Relaxed structures: TiNbSi4

Biaxial strain was applied to TiNbSi4 in the (100) plane. Positive strain is tensile. Indices refer to the conventional cell of the ordered crystal (F222). The atoms and the rest of the lattice relaxed, so that the only stress is the imposed one.

TiNbSi4 (F222), +0.5% biaxial strain in the (100) plane, relaxed in PBEsol (VASP):
{"group": "F222", "cell": {"a": 4.769, "b": 8.285, "c": 8.627}, "sites": [["Nb", "4b", 0, 0, 0.5], ["Si", "8f", 0, 0.1616, 0], ["Si", "8i", 0.25, 0.0943, 0.25], ["Ti", "4d", 0.25, 0.25, 0.75]]}

TiNbSi4 (F222), +1% biaxial strain in the (100) plane, relaxed in PBEsol (VASP):
{"group": "F222", "cell": {"a": 4.761, "b": 8.327, "c": 8.67}, "sites": [["Nb", "4b", 0, 0, 0.5], ["Si", "8f", 0, 0.1614, 0], ["Si", "8i", 0.25, 0.0947, 0.25], ["Ti", "4d", 0.25, 0.25, 0.75]]}

TiNbSi4 (F222), +1.5% biaxial strain in the (100) plane, relaxed in PBEsol (VASP):
{"group": "F222", "cell": {"a": 4.753, "b": 8.368, "c": 8.713}, "sites": [["Nb", "4b", 0, 0, 0.5], ["Si", "8f", 0, 0.1612, 0], ["Si", "8i", 0.25, 0.095, 0.25], ["Ti", "4d", 0.25, 0.25, 0.75]]}

TiNbSi4 (F222), +1.5% biaxial strain in the (100) plane, other dimensions held, relaxed in PBEsol (VASP):
{"group": "F222", "cell": {"a": 4.778, "b": 8.368, "c": 8.713}, "sites": [["Nb", "4b", 0, 0, 0.5], ["Si", "8f", 0, 0.1612, 0], ["Si", "8i", 0.25, 0.095, 0.25], ["Ti", "4d", 0.25, 0.25, 0.75]]}
